Si3Ge8C (Pm)

This crystal was built from Sn3Ge8C (Pm; itself made from Ge by substitution) by replacing Sn by Si.

How was it computed?
LDA: plane-wave DFT (GPAW), gave the structure
PET-OMat-S: machine-learned potential, relaxed for itself

Computing times, on virtual CPUs of a shared server
Method | k-points | One run
LDA (GPAW) | 4×7×3 | 2.5 min on 2 CPUs
PET-OMat-S | n/a | under 1 s on 1 CPU
One run is the wall time to compute the 12-atom cell from scratch, at fixed geometry with those k-points, plus any analysis of its bands, orbitals and charges, which differs between methods.

The density of states is a broadened average over interpolated bands, and can be 20% or more from the value at the Fermi level itself. The formation energy's elemental references include diamond-cubic C.

Where are the atoms?
The crystal is monoclinic, Pm (No. 6), with a = 6.600 Å, b = 3.796 Å, c = 9.339 Å, β = 90.1°. Its sites are C 1b (0.826, 1/2, 0.411); Ge 1a (0.987, 0, 0.987), 1b (0.162, 1/2, 0.083), 1b (0.830, 1/2, 0.627), 1a (0.991, 0, 0.731), 1b (0.127, 1/2, 0.343), 1a (0.340, 0, 0.415), 1a (0.337, 0, 0.671), 1b (0.513, 1/2, 0.760); Si 1b (0.509, 1/2, 0.018), 1a (0.672, 0, 0.102), 1a (0.706, 0, 0.351).

What is known of its stability?
At 0 K, PET-OMat-S finds no imaginary vibration in a supercell of 48 atoms. In LDA it is unstable against its elements.

What does the calculation predict?
Property | LDA | PET-OMat-S
Formation energy (eV/atom) | 0.203 | 0.201
Volume per atom (Å³) | 19.50 | 20.52
Bulk modulus (GPa) | n/a | 72
Density of states within 0.4 eV of E_F (states/eV per atom) | 0.10 | n/a

It has no band gap in LDA.